Relaxed structures: RbLiBr2

In RbLiBr2, one Br atom in 16 (6-fold site) was replaced by Se or Te. All runs used one cell of 32 atoms, in which the atoms and the lattice relaxed.

RbLiBr2 (P4/nmm), relaxed in r2SCAN:
{"group": "P4/nmm", "origin": 2, "cell": {"a": 5.065, "c": 9.653}, "sites": [["Br", "2a", 0.25, 0.75, 0], ["Br", "2c", 0.25, 0.25, 0.6568], ["Li", "2c", 0.25, 0.25, 0.9134], ["Rb", "2c", 0.25, 0.25, 0.3019]]}

RbLiBr2 (P4/nmm), relaxed in PBEsol:
{"group": "P4/nmm", "origin": 2, "cell": {"a": 5.004, "c": 9.574}, "sites": [["Br", "2a", 0.25, 0.75, 0], ["Br", "2c", 0.25, 0.25, 0.6565], ["Li", "2c", 0.25, 0.25, 0.9136], ["Rb", "2c", 0.25, 0.25, 0.303]]}

RbLiBr2 (P4/nmm), relaxed in HISS:
{"group": "P4/nmm", "origin": 2, "cell": {"a": 5.055, "c": 9.693}, "sites": [["Br", "2a", 0.25, 0.75, 0], ["Br", "2c", 0.25, 0.25, 0.659], ["Li", "2c", 0.25, 0.25, 0.9145], ["Rb", "2c", 0.25, 0.25, 0.3048]]}

Se substituting for Br (6-fold site) in RbLiBr2 (P4/nmm), 1 in 16, spin-polarized, relaxed in r2SCAN (doubtful: the cell's symmetry or starting geometry may have kept it from a lower structure):
{"group": "I4mm", "cell": {"a": 10.142, "c": 19.33}, "sites": [["Br", "2a", 0, 0, 0.8284], ["Br", "4b", 0, 0.5, 0.3288], ["Br", "8c", 0.2494, 0.2494, 0.6716], ["Br", "8d", 0, 0.2498, 0.9997], ["Br", "8d", 0, 0.2504, 0.5004], ["Li", "2a", 0, 0, 0.4568], ["Li", "2a", 0, 0, 0.9568], ["Li", "4b", 0, 0.5, 0.457], ["Li", "8c", 0.2496, 0.2496, 0.5435], ["Rb", "2a", 0, 0, 0.1484], ["Rb", "2a", 0, 0, 0.6506], ["Rb", "4b", 0, 0.5, 0.1515], ["Rb", "8c", 0.2475, 0.2475, 0.8493], ["Se", "2a", 0, 0, 0.3266]]}

Se substituting for Br (6-fold site) in RbLiBr2 (P4/nmm), 1 in 16, spin-polarized, relaxed in PBEsol (doubtful: the cell's symmetry or starting geometry may have kept it from a lower structure):
{"group": "I4mm", "cell": {"a": 10.018, "c": 19.157}, "sites": [["Br", "2a", 0, 0, 0.8283], ["Br", "4b", 0, 0.5, 0.3285], ["Br", "8c", 0.2494, 0.2494, 0.6718], ["Br", "8d", 0, 0.2498, 0.9998], ["Br", "8d", 0, 0.2503, 0.5002], ["Li", "2a", 0, 0, 0.4569], ["Li", "2a", 0, 0, 0.957], ["Li", "4b", 0, 0.5, 0.4571], ["Li", "8c", 0.2497, 0.2497, 0.5433], ["Rb", "2a", 0, 0, 0.1493], ["Rb", "2a", 0, 0, 0.6509], ["Rb", "4b", 0, 0.5, 0.1519], ["Rb", "8c", 0.2478, 0.2478, 0.8488], ["Se", "2a", 0, 0, 0.3266]]}

Se substituting for Br (6-fold site) in RbLiBr2 (P4/nmm), 1 in 16, spin-polarized, relaxed in HSE06 (doubtful: the cell's symmetry or starting geometry may have kept it from a lower structure):
{"group": "I4mm", "cell": {"a": 10.174, "c": 19.542}, "sites": [["Br", "2a", 0, 0, 0.8298], ["Br", "4b", 0, 0.5, 0.3301], ["Br", "8c", 0.2493, 0.2493, 0.6703], ["Br", "8d", 0, 0.2497, 0.9997], ["Br", "8d", 0, 0.2504, 0.5003], ["Li", "2a", 0, 0, 0.4573], ["Li", "2a", 0, 0, 0.9574], ["Li", "4b", 0, 0.5, 0.4574], ["Li", "8c", 0.2495, 0.2495, 0.543], ["Rb", "2a", 0, 0, 0.1504], ["Rb", "2a", 0, 0, 0.6518], ["Rb", "4b", 0, 0.5, 0.153], ["Rb", "8c", 0.2469, 0.2469, 0.8478], ["Se", "2a", 0, 0, 0.328]]}

Se substituting for Br (6-fold site) in RbLiBr2 (P4/nmm), 1 in 16, spin-polarized, relaxed in HISS (doubtful: the cell's symmetry or starting geometry may have kept it from a lower structure):
{"group": "I4mm", "cell": {"a": 10.125, "c": 19.405}, "sites": [["Br", "2a", 0, 0, 0.8294], ["Br", "4b", 0, 0.5, 0.3299], ["Br", "8c", 0.2494, 0.2494, 0.6705], ["Br", "8d", 0, 0.2497, 0.9996], ["Br", "8d", 0, 0.2504, 0.5005], ["Li", "2a", 0, 0, 0.4575], ["Li", "2a", 0, 0, 0.9574], ["Li", "4b", 0, 0.5, 0.4576], ["Li", "8c", 0.2495, 0.2495, 0.543], ["Rb", "2a", 0, 0, 0.1499], ["Rb", "2a", 0, 0, 0.6516], ["Rb", "4b", 0, 0.5, 0.1529], ["Rb", "8c", 0.2466, 0.2466, 0.8479], ["Se", "2a", 0, 0, 0.3276]]}

Te substituting for Br (6-fold site) in RbLiBr2 (P4/nmm), 1 in 16, spin-polarized, relaxed in r2SCAN (doubtful: the cell's symmetry or starting geometry may have kept it from a lower structure):
{"group": "I4mm", "cell": {"a": 10.168, "c": 19.482}, "sites": [["Br", "2a", 0, 0, 0.8276], ["Br", "4b", 0, 0.5, 0.3301], ["Br", "8c", 0.2497, 0.2497, 0.6711], ["Br", "8d", 0, 0.2491, 0.9983], ["Br", "8d", 0, 0.2512, 0.503], ["Li", "2a", 0, 0, 0.4622], ["Li", "2a", 0, 0, 0.9554], ["Li", "4b", 0, 0.5, 0.4577], ["Li", "8c", 0.2489, 0.2489, 0.5438], ["Rb", "2a", 0, 0, 0.1394], ["Rb", "2a", 0, 0, 0.6506], ["Rb", "4b", 0, 0.5, 0.1529], ["Rb", "8c", 0.2427, 0.2427, 0.8491], ["Te", "2a", 0, 0, 0.322]]}

Te substituting for Br (6-fold site) in RbLiBr2 (P4/nmm), 1 in 16, spin-polarized, relaxed in PBEsol (doubtful: the cell's symmetry or starting geometry may have kept it from a lower structure):
{"group": "I4mm", "cell": {"a": 10.042, "c": 19.299}, "sites": [["Br", "2a", 0, 0, 0.8273], ["Br", "4b", 0, 0.5, 0.3299], ["Br", "8c", 0.2499, 0.2499, 0.6715], ["Br", "8d", 0, 0.2491, 0.9983], ["Br", "8d", 0, 0.2512, 0.5028], ["Li", "2a", 0, 0, 0.4621], ["Li", "2a", 0, 0, 0.9555], ["Li", "4b", 0, 0.5, 0.4578], ["Li", "8c", 0.2493, 0.2493, 0.5437], ["Rb", "2a", 0, 0, 0.1399], ["Rb", "2a", 0, 0, 0.6508], ["Rb", "4b", 0, 0.5, 0.1537], ["Rb", "8c", 0.243, 0.243, 0.8487], ["Te", "2a", 0, 0, 0.3218]]}

Te substituting for Br (6-fold site) in RbLiBr2 (P4/nmm), 1 in 16, spin-polarized, relaxed in HSE06 (doubtful: the cell's symmetry or starting geometry may have kept it from a lower structure):
{"group": "I4mm", "cell": {"a": 10.201, "c": 19.7}, "sites": [["Br", "2a", 0, 0, 0.8291], ["Br", "4b", 0, 0.5, 0.3315], ["Br", "8c", 0.2492, 0.2492, 0.6697], ["Br", "8d", 0, 0.249, 0.9984], ["Br", "8d", 0, 0.2511, 0.5027], ["Li", "2a", 0, 0, 0.4626], ["Li", "2a", 0, 0, 0.9562], ["Li", "4b", 0, 0.5, 0.4581], ["Li", "8c", 0.2486, 0.2486, 0.5434], ["Rb", "2a", 0, 0, 0.1413], ["Rb", "2a", 0, 0, 0.6518], ["Rb", "4b", 0, 0.5, 0.1547], ["Rb", "8c", 0.2422, 0.2422, 0.8476], ["Te", "2a", 0, 0, 0.3234]]}

Te substituting for Br (6-fold site) in RbLiBr2 (P4/nmm), 1 in 16, spin-polarized, relaxed in HISS (doubtful: the cell's symmetry or starting geometry may have kept it from a lower structure):
{"group": "I4mm", "cell": {"a": 10.152, "c": 19.563}, "sites": [["Br", "2a", 0, 0, 0.8286], ["Br", "4b", 0, 0.5, 0.3313], ["Br", "8c", 0.2496, 0.2496, 0.67], ["Br", "8d", 0, 0.2489, 0.9981], ["Br", "8d", 0, 0.2512, 0.5032], ["Li", "2a", 0, 0, 0.463], ["Li", "2a", 0, 0, 0.956], ["Li", "4b", 0, 0.5, 0.4583], ["Li", "8c", 0.2488, 0.2488, 0.5433], ["Rb", "2a", 0, 0, 0.1407], ["Rb", "2a", 0, 0, 0.6516], ["Rb", "4b", 0, 0.5, 0.1547], ["Rb", "8c", 0.2419, 0.2419, 0.8476], ["Te", "2a", 0, 0, 0.3231]]}
